Relaxed structures: Cu3NbS4

In Cu3NbS4, every S atom was replaced by O, Se or Te. Each began in the structure of Cu3NbS4, and the atoms and the lattice relaxed within its symmetry.

Cu3NbO4 (P-43m), unstable to distortion according to a learned potential, relaxed in LDA (GPAW):
{"group": "P-43m", "cell": {"a": 5.019}, "sites": [["Cu", "3d", 0, 0, 0.5], ["Nb", "1a", 0, 0, 0], ["O", "4e", 0.2159, 0.2159, 0.2159]]}

Cu3NbSe4 (P-43m), relaxed in LDA (GPAW):
{"group": "P-43m", "cell": {"a": 5.513}, "sites": [["Cu", "3d", 0, 0, 0.5], ["Nb", "1a", 0, 0, 0], ["Se", "4e", 0.2543, 0.2543, 0.2543]]}

Cu3NbSe4 (P-43m), held on the lattice of Cu3NbS4, relaxed in LDA (GPAW):
{"group": "P-43m", "cell": {"a": 5.35}, "sites": [["Cu", "3d", 0, 0, 0.5], ["Nb", "1a", 0, 0, 0], ["Se", "4e", 0.2628, 0.2628, 0.2628]]}
